Magnetic moments of W8Cr2Re5 (P42/mnm)

The starting structure is that of W2Os (P42/mnm), with the W on one of its sites replaced by Cr, and Os replaced by Re.

Method
VASP relaxed the atoms and the lattice in PBE, with PBE PAW potentials (Cr_pv, W_sv, Re), a 520 eV cutoff, Gaussian smearing of 0.1 eV and 3×3×5 k-points along the computed cell's own vectors. The spins are collinear and spin–orbit coupling is left out, so no moment has an orbital part. An atom's moment is the part within a sphere round it, so the atoms' moments needn't add up to the cell's. In a test, such moments on V to Ni lay typically 0.2 to 0.4 μB from measured ordered moments. In a test, a search of spin orders like the one below ended with antiparallel spins for three in four known antiferromagnets, and with parallel ones for seven in eight ferromagnets.

Computing times, on virtual CPUs of a shared Intel Xeon server
Method | k-points | Work | Runs | Total CPU time
PBE (VASP) | 3×3×5 | 1 cell of 30 atoms, relaxed | 5 | 8.5 h
A total includes any relaxation, mostly from another method's geometry, and further runs for band edges, spin states, other properties or references, whose cells and meshes can differ.

The PBE formation energy is against the pure elements, each relaxed by the same method, and has no fitted corrections. In a test on known compounds, such values lay typically 0.05 eV per atom from measured enthalpies, and over 0.18 in one case of ten.

Structure
The crystal is tetragonal (P42/mnm). Its 30-atom cell in JSON:
{"lattice_angstrom": [[9.6317, 0.0, 0.0], [0.0, 9.6317, 0.0], [0.0, 0.0, 5.0539]], "species": ["Cr", "Cr", "Cr", "Cr", "W", "W", "W", "W", "W", "W", "W", "W", "W", "W", "W", "W", "W", "W", "W", "W", "Re", "Re", "Re", "Re", "Re", "Re", "Re", "Re", "Re", "Re"], "fractional": [[0.101, 0.899, 0.5], [0.899, 0.101, 0.5], [0.399, 0.399, 0.0], [0.601, 0.601, 0.0], [0.3669, 0.9628, 0.5], [0.6331, 0.0372, 0.5], [0.1331, 0.4628, 0.0], [0.8669, 0.5372, 0.0], [0.9628, 0.3669, 0.5], [0.0372, 0.6331, 0.5], [0.4628, 0.1331, 0.0], [0.5372, 0.8669, 0.0], [0.3184, 0.6816, 0.2489], [0.6816, 0.3184, 0.2489], [0.1816, 0.1816, 0.7489], [0.8184, 0.8184, 0.7489], [0.6816, 0.3184, 0.7511], [0.3184, 0.6816, 0.7511], [0.8184, 0.8184, 0.2511], [0.1816, 0.1816, 0.2511], [0.5, 0.5, 0.5], [0.0, 0.0, 0.0], [0.4327, 0.2412, 0.5], [0.5673, 0.7588, 0.5], [0.0673, 0.7412, 0.0], [0.9327, 0.2588, 0.0], [0.2412, 0.4327, 0.5], [0.7588, 0.5673, 0.5], [0.7412, 0.0673, 0.0], [0.2588, 0.9327, 0.0]]}

Spin moments in μB, in the same order of atoms:
PBE: 1.34 1.34 1.34 1.34 −0.06 −0.06 −0.06 −0.06 −0.06 −0.06 −0.06 −0.06 −0.02 −0.02 −0.02 −0.02 −0.02 −0.02 −0.02 −0.02 −0.01 −0.01 0.03 0.03 0.03 0.03 0.03 0.03 0.03 0.03

Results
Net spin moment of the 30-atom cell: PBE gives 5.09 μB
Formation energy: PBE gives 0.114 eV/atom
Volume: PBE gives 15.63 Å³ per atom

In PBE the state given has parallel spins, and no gap or one of under 0.1 eV. Its spins started with sizes of 3 μB on Cr. The crystal was first relaxed from a start with parallel spins, and two other patterns of signs were then tried at that geometry. The first state is the one given. The nearest other had antiparallel spins that cancel, and lay within 1 meV per atom of Cr of it, above or below. So small a difference leaves the true order open. The relaxation kept the symmetry of the atoms and their starting spins. Any distortions of under 0.02 Å were then averaged out.

As the formation energy is positive, the crystal is unstable against its elements in this method.